Relaxed structures: Nb8V2Mo

Films of Nb8V2Mo were cut with (001), (100) or (110) faces. Each has the bulk's composition, and bare surfaces. Indices refer to the conventional cell of the ordered crystal (C2/m). The in-plane lattice was held at the bulk's, and all atoms relaxed.

Nb8V2Mo (C2/m), relaxed in PBEsol:
{"group": "C2/m", "cell": {"a": 15.079, "b": 4.533, "c": 5.311, "beta": 90.19}, "sites": [["Mo", "2a", 0, 0, 0], ["Nb", "4i", 0.0465, 0.5, 0.7344], ["Nb", "4i", 0.0936, 0, 0.4495], ["Nb", "4i", 0.1409, 0.5, 0.1886], ["Nb", "4i", 0.1831, 0, 0.9041], ["V", "4i", 0.2291, 0.5, 0.6268]]}

Nb8V2Mo (C2/m), relaxed in r2SCAN+D3(BJ):
{"group": "C2/m", "cell": {"a": 15.124, "b": 4.54, "c": 5.334, "beta": 90.23}, "sites": [["Mo", "2a", 0, 0, 0], ["Nb", "4i", 0.0466, 0.5, 0.7353], ["Nb", "4i", 0.0936, 0, 0.4487], ["Nb", "4i", 0.1413, 0.5, 0.19], ["Nb", "4i", 0.1832, 0, 0.9042], ["V", "4i", 0.2292, 0.5, 0.6261]]}

The (001) surface of Nb8V2Mo (C2/m), 10.6 Å film, relaxed in r2SCAN:
22
Lattice="4.5652 0 0 -2.2826 7.6043 0 0 0 23.0842" pbc="T T F"
Nb 2.283 6.608 6.698
V 2.283 3.745 7.164
Nb 2.283 0.887 7.47
Nb 0 5.633 7.842
Nb 0 2.846 8.349
Mo 0 0.084 8.904
Nb 2.283 4.905 9.332
Nb 2.283 2.189 9.825
Nb 0 6.954 10.331
V 0 4.177 10.884
Nb 0 1.444 11.267
Nb 2.283 6.105 11.817
V 2.283 3.372 12.2
Nb 2.283 0.595 12.753
Nb 0 5.36 13.259
Nb 0 2.644 13.752
Mo 2.283 7.466 14.18
Nb 2.283 4.703 14.735
Nb 2.283 1.917 15.242
Nb 0 6.663 15.614
V 0 3.804 15.921
Nb 0 0.941 16.386

The (001) surface of Nb8V2Mo (C2/m), 10.6 Å film, relaxed in PBEsol:
22
Lattice="4.5326 0 0 -2.2663 7.5399 0 0 0 23.0842" pbc="T T F"
Nb 2.266 6.52 6.733
V 2.266 3.693 7.204
Nb 2.266 0.851 7.488
Nb 0 5.57 7.885
Nb 0 2.808 8.374
Mo 0 0.069 8.927
Nb 2.266 4.851 9.364
Nb 2.266 2.155 9.836
Nb 0 6.887 10.339
V 0 4.132 10.886
Nb 0 1.427 11.271
Nb 2.266 6.059 11.814
V 2.266 3.353 12.199
Nb 2.266 0.598 12.745
Nb 0 5.33 13.248
Nb 0 2.635 13.72
Mo 2.266 7.416 14.157
Nb 2.266 4.677 14.71
Nb 2.266 1.915 15.199
Nb 0 6.634 15.597
V 0 3.792 15.88
Nb 0 0.966 16.351

The (001) surface of Nb8V2Mo (C2/m), 10.6 Å film, relaxed in r2SCAN+D3(BJ):
22
Lattice="4.5404 0 0 -2.2702 7.5619 0 0 0 23.0842" pbc="T T F"
Nb 2.27 6.561 6.696
V 2.27 3.71 7.153
Nb 2.27 0.88 7.467
Nb 0 5.59 7.845
Nb 0 2.817 8.351
Mo 0 0.074 8.912
Nb 2.27 4.868 9.34
Nb 2.27 2.172 9.835
Nb 0 6.911 10.332
V 0 4.15 10.886
Nb 0 1.433 11.27
Nb 2.27 6.075 11.815
V 2.27 3.357 12.198
Nb 2.27 0.596 12.752
Nb 0 5.335 13.249
Nb 0 2.639 13.745
Mo 2.27 7.433 14.173
Nb 2.27 4.691 14.733
Nb 2.27 1.918 15.239
Nb 0 6.627 15.617
V 0 3.797 15.931
Nb 0 0.947 16.388

The (100) surface of Nb8V2Mo (C2/m), 15.1 Å film, relaxed in r2SCAN:
22
Lattice="4.5652 0 0 0 5.3697 0 0 0 27.4479" pbc="T T F"
V 0 3.525 6.88
Nb 2.283 4.986 7.218
Nb 0 0.968 7.817
Nb 2.283 2.469 8.466
Nb 0 3.965 9.274
Mo 2.283 0.05 9.934
Nb 0 1.467 10.646
Nb 2.283 2.991 11.366
Nb 0 4.401 12.059
Nb 2.283 0.548 12.69
V 0 2.034 13.399
V 2.283 3.414 14.049
Nb 0 4.9 14.758
Nb 2.283 1.047 15.389
Nb 0 2.456 16.082
Nb 2.283 3.981 16.801
Mo 0 0.028 17.514
Nb 2.283 1.483 18.174
Nb 0 2.979 18.982
Nb 2.283 4.48 19.631
Nb 0 0.462 20.229
V 2.283 1.923 20.568

The (100) surface of Nb8V2Mo (C2/m), 15.1 Å film, relaxed in PBEsol:
22
Lattice="4.5326 0 0 0 5.3108 0 0 0 27.4479" pbc="T T F"
V 0 3.503 6.92
Nb 2.266 4.938 7.269
Nb 0 0.987 7.878
Nb 2.266 2.47 8.516
Nb 0 3.934 9.31
Mo 2.266 0.059 9.962
Nb 0 1.469 10.671
Nb 2.266 2.96 11.383
Nb 0 4.367 12.067
Nb 2.266 0.547 12.708
V 0 2.007 13.4
V 2.266 3.381 14.048
Nb 0 4.841 14.74
Nb 2.266 1.021 15.381
Nb 0 2.429 16.065
Nb 2.266 3.919 16.777
Mo 0 0.019 17.486
Nb 2.266 1.455 18.138
Nb 0 2.918 18.932
Nb 2.266 4.401 19.57
Nb 0 0.45 20.179
V 2.266 1.885 20.528

The (100) surface of Nb8V2Mo (C2/m), 15.1 Å film, relaxed in r2SCAN+D3(BJ):
22
Lattice="4.5404 0 0 0 5.3336 0 0 0 27.4479" pbc="T T F"
V 0 3.484 6.88
Nb 2.27 4.937 7.218
Nb 0 0.954 7.828
Nb 2.27 2.444 8.483
Nb 0 3.928 9.286
Mo 2.27 0.04 9.946
Nb 0 1.452 10.657
Nb 2.27 2.964 11.376
Nb 0 4.367 12.067
Nb 2.27 0.542 12.7
V 0 2.018 13.399
V 2.27 3.394 14.049
Nb 0 4.869 14.748
Nb 2.27 1.044 15.381
Nb 0 2.448 16.072
Nb 2.27 3.96 16.79
Mo 0 0.037 17.502
Nb 2.27 1.483 18.162
Nb 0 2.968 18.965
Nb 2.27 4.458 19.62
Nb 0 0.474 20.23
V 2.27 1.927 20.568

The (110) surface of Nb8V2Mo (C2/m), 8.7 Å film, relaxed in r2SCAN:
22
Lattice="5.3697 -0.0003 0 -0.0265 7.9394 0 0 0 21.2788" pbc="T T F"
Nb 1.343 7.902 6.744
Nb 4.277 6.571 7.036
V 1.931 5.374 7.493
Nb 4.891 3.993 7.662
Nb 2.439 2.756 8.027
Mo 0.048 1.342 8.44
Nb 2.93 0.009 8.859
Nb 0.457 6.6 9.285
V 3.379 5.261 9.577
Nb 1.021 3.987 10.018
Nb 3.939 2.639 10.414
Nb 1.43 1.309 10.865
Nb 4.323 7.9 11.26
V 1.964 6.626 11.702
Nb 4.886 5.287 11.993
Nb 2.44 3.939 12.42
Mo 5.321 2.606 12.839
Nb 2.93 1.192 13.251
Nb 0.452 7.894 13.617
V 3.412 6.513 13.786
Nb 1.067 5.317 14.243
Nb 4 3.985 14.534

The (110) surface of Nb8V2Mo (C2/m), 8.7 Å film, relaxed in PBEsol:
22
Lattice="5.3108 0.0001 0 -0.0256 7.8731 0 0 0 21.2788" pbc="T T F"
Nb 1.329 7.82 6.76
Nb 4.241 6.512 7.056
V 1.916 5.315 7.505
Nb 4.835 3.95 7.681
Nb 2.411 2.711 8.033
Mo 0.038 1.321 8.448
Nb 2.894 0.002 8.875
Nb 0.455 6.538 9.297
V 3.342 5.211 9.585
Nb 1.004 3.946 10.022
Nb 3.894 2.618 10.416
Nb 1.417 1.297 10.862
Nb 4.281 7.842 11.256
V 1.943 6.577 11.694
Nb 4.831 5.25 11.981
Nb 2.417 3.913 12.404
Mo 5.273 2.594 12.831
Nb 2.9 1.204 13.246
Nb 0.45 7.838 13.598
V 3.37 6.474 13.774
Nb 1.044 5.276 14.222
Nb 3.956 3.968 14.519

The (110) surface of Nb8V2Mo (C2/m), 8.7 Å film, relaxed in r2SCAN+D3(BJ):
22
Lattice="5.3336 -0.0013 0 -0.0278 7.8953 0 0 0 21.2788" pbc="T T F"
Nb 1.316 7.844 6.731
Nb 4.227 6.519 7.025
V 1.907 5.327 7.479
Nb 4.849 3.953 7.65
Nb 2.414 2.725 8.016
Mo 0.034 1.326 8.433
Nb 2.902 0.001 8.858
Nb 0.447 6.554 9.286
V 3.351 5.226 9.584
Nb 1.01 3.962 10.024
Nb 3.912 2.625 10.417
Nb 1.42 1.3 10.862
Nb 4.295 7.858 11.255
V 1.954 6.594 11.695
Nb 4.858 5.266 11.993
Nb 2.43 3.924 12.421
Mo 5.298 2.599 12.846
Nb 2.918 1.2 13.262
Nb 0.456 7.867 13.629
V 3.398 6.493 13.8
Nb 1.078 5.301 14.254
Nb 3.988 3.976 14.548
